Relaxed structures: LiI

In LiI, every I atom was replaced by Cl or Br. Each began in the structure of LiI, and the atoms and the lattice relaxed within its symmetry.

LiI (P63/mmc), relaxed in PBE (Quantum ESPRESSO):
{"group": "P6_3/mmc", "cell": {"a": 4.235, "c": 6.981}, "sites": [["I", "2c", "1/3", "2/3", 0.25], ["Li", "2a", 0, 0, 0]]}

LiCl (P63/mmc), relaxed in PBE (Quantum ESPRESSO):
{"group": "P6_3/mmc", "cell": {"a": 3.599, "c": 6.07}, "sites": [["Cl", "2c", "1/3", "2/3", 0.25], ["Li", "2a", 0, 0, 0]]}

LiBr (P63/mmc), relaxed in PBE (Quantum ESPRESSO):
{"group": "P6_3/mmc", "cell": {"a": 3.86, "c": 6.455}, "sites": [["Br", "2c", "1/3", "2/3", 0.25], ["Li", "2a", 0, 0, 0]]}
